Crystal record: MoNiAl2 (P4/mmm)

MoNiAl2 was built from MoCuAl2 (P4/mmm) by replacing Cu by Ni.

How was it computed?
Our DFT code relaxed the cell in r2SCAN, with our DFT code's soft PAW datasets, plane waves to 500 eV, Gaussian smearing of 0.1 eV. A copy was also relaxed with the hybrid HSE06 (our DFT code), PBEsol (our DFT code) and the machine-learned potential SevenNet-l3i5.

Computing times, on virtual CPUs of a shared AMD EPYC server
Method | k-points | One run
r2SCAN (our DFT code) | 9×9×10 | 21 s on 1 CPU
r2SCAN (VASP) | 9×9×10 | not given
PBEsol (our DFT code) | 9×9×10 | 23 s on 1 CPU
r2SCAN+SOC (VASP) | 9×9×10 | not given
MS2 (VASP) | 9×9×10 | not given
TM (VASP) | 9×9×10 | not given
HISS (our DFT code) | 7×7×8 | 24 s on 2 CPUs
HSE06 (our DFT code) | 7×7×8 | 23 s on 2 CPUs
RPA@PBEsol (VASP) | n/a | not given
SevenNet-l3i5 | n/a | under 1 s on 1 CPU
One run is the wall time to compute the 4-atom cell from scratch, at fixed geometry with those k-points, plus any analysis of its bands, orbitals and charges, which differs between methods. The RPA's time for a cell covers about twenty starts of its program, on the primitive cell and several k-meshes, which count as one run.

A machine-learned potential finds that this structure, once disturbed, distorts and gains at least 10 meV per atom. The properties listed below are for a state with no moment on Ni. HSE06 tends to make a metal's bands too wide and its moments too large, so a GGA is often nearer to measurement. The density of states is a broadened average over interpolated bands, and can be 20% or more from the value at the Fermi level itself.

What does the calculation predict?
Property | Method and value
Formation energy (eV/atom) | r2SCAN gives −0.370, HSE06 gives −0.412, PBEsol gives −0.345, SevenNet-l3i5 gives −0.355
Volume per atom (Å³) | r2SCAN gives 13.50, HSE06 gives 13.44, PBEsol gives 13.40, SevenNet-l3i5 gives 13.82
Bulk modulus (GPa) | HSE06 gives 179, PBEsol gives 178, SevenNet-l3i5 gives 159
Density of states at E_F (states/eV per atom) | r2SCAN gives 0.41, HSE06 gives 0.15, PBEsol gives 0.64
Shear modulus (GPa) | HSE06 gives 98, PBEsol gives 82, SevenNet-l3i5 gives 49
Debye temperature from elasticity (K) | HSE06 gives 544, PBEsol gives 498, SevenNet-l3i5 gives 389

It has no band gap in r2SCAN, and the states at the Fermi level are mainly Mo d and Ni d. It has none in HISS or HSE06 either. The force field EAM has no result, as it relaxes the parent to another structure.

What is known of its stability?
At 0 K, r2SCAN finds no imaginary vibration at the zone centre. The RPA's numerical error is about 5 meV per atom in a crystal with a clear gap and 15 in one without, or at times three times that, so it doesn't resolve smaller differences. Its formation energies count from magnetic elements whose own energies can be 0.1 to 0.2 eV per atom off. In RPA@PBEsol (VASP), at the r2SCAN geometry and so with some strain energy, this crystal's formation energy from the elements is −0.348 eV/atom.

Where are the atoms?
The crystal is tetragonal (P4/mmm). Its primitive cell in POSCAR format:
MoNiAl2
1.0
3.9134 0 0
0 3.9134 0
0 0 3.5271
Al Ni Mo
2 1 1
Direct
0 0.5 0.5
0.5 0 0.5
0.5 0.5 0
0 0 0